Relaxed structures: CdZnSeTe

In CdZnSeTe, every Cd atom was replaced by Hg or Pb. Each began in the structure of CdZnSeTe, and the atoms and the lattice relaxed within its symmetry.

CdZnSeTe (R3m), relaxed in PBE (GPAW):
{"group": "R3m", "cell": {"a": 4.369, "c": 21.356}, "sites": [["Cd", "3a", 0, 0, 0.0038], ["Se", "3a", 0, 0, 0.3798], ["Te", "3a", 0, 0, 0.8706], ["Zn", "3a", 0, 0, 0.4959]]}

PbZnSeTe (R3m), held on the lattice of CdZnSeTe, relaxed in PBE (GPAW):
{"group": "R3m", "cell": {"a": 4.369, "c": 21.356}, "sites": [["Pb", "3a", 0, 0, 0.0013], ["Se", "3a", 0, 0, 0.3891], ["Te", "3a", 0, 0, 0.8585], ["Zn", "3a", 0, 0, 0.5011]]}
